Computed properties of FePbTeO6 (P-31c)

This crystal was derived from MnPbTeO6 (P312) by replacing Mn by Fe, then rearranging the Fe and Te atoms into a pattern of space group P-31c.

VASP relaxed the cell in r2SCAN, with PBE PAW potentials (O, Fe, Te, Pb_d), a 520 eV cutoff, Gaussian smearing of 0.1 eV. That geometry also served for the hybrid HSE06 (VASP). A copy was also relaxed with PBEsol (VASP).

Computing times, on virtual CPUs of a shared Intel Xeon server
Method | k-points | One run
r2SCAN (VASP) | 8×8×3 | not given
r2SCAN (GPAW) | 8×8×3 | 39 min on 8 CPUs
PBEsol (VASP) | 8×8×3 | not given
mBEEF (VASP) | 8×8×3 | not given
HSE06 (VASP) | 4×4×2 | not given
PBEsol+DMFT (w2dynamics) | 8×8×4 | not given
One run is the wall time to compute the 18-atom cell from scratch, at fixed geometry with those k-points, plus any analysis of its bands, orbitals and charges, which differs between methods. DMFT's k-points and times are for primitive cells, which can have fewer atoms, and one run covers its bands and all the iterations of its loop.

A machine-learned potential finds that this structure, once disturbed, distorts and gains at least 12 meV per atom. Spin-orbit coupling is left out of the properties listed below, though the crystal holds Pb and Te. The density of states is a broadened average over interpolated bands, and can be 20% or more from the value at the Fermi level itself. Bulk FePbTeO6 (P-31c order) was computed with parallel spins. At its relaxed geometry under PBEsol, one antiparallel start ends within 15 meV per magnetic atom, so the true order is left open.

Property | r2SCAN | HSE06 | PBEsol
Band gap (eV) | 0.74 | 2.03 | 0.00
Formation energy (eV/atom) | −1.331 | n/a | −1.251
Spin moment per atom (μB) | 0.22 | 0.22 | 0.22
Volume per atom (Å³) | 13.41 | n/a | 13.28
Density of states within 0.4 eV of E_F (states/eV per atom) | n/a | n/a | 0.34

In r2SCAN the valence edge is mainly Fe d; the conduction edge is mainly Fe d. In GPAW, r2SCAN converged to another spin state. Dynamical mean-field theory (PBEsol+DMFT in w2dynamics; U = 7.2 eV and J = 0.82 eV on Fe d; a static U of 8 eV on O p and 2 eV on Te p) describes the paramagnet at 600 K. Such results depend on U and J, and a gap is typically 0.6 eV off. The paramagnet is an insulator, whose states are 74% Fe d just below the gap and 79% just above. It has a gap of about 0.4 eV and unscreened d moments of up to 2.2 μB.

At 0 K, the machine-learned potential PET-OMat-S finds it unstable, with imaginary vibration at the zone centre (down to 171i cm⁻¹).

The crystal is trigonal, P-31c (No. 163), with a = 5.081 Å, c = 10.797 Å. Its sites are O 12i (0.0067, 0.3882, 0.3496); Fe 2c (1/3, 2/3, 1/4); Te 2d (2/3, 1/3, 1/4); Pb 2b (0, 0, 0).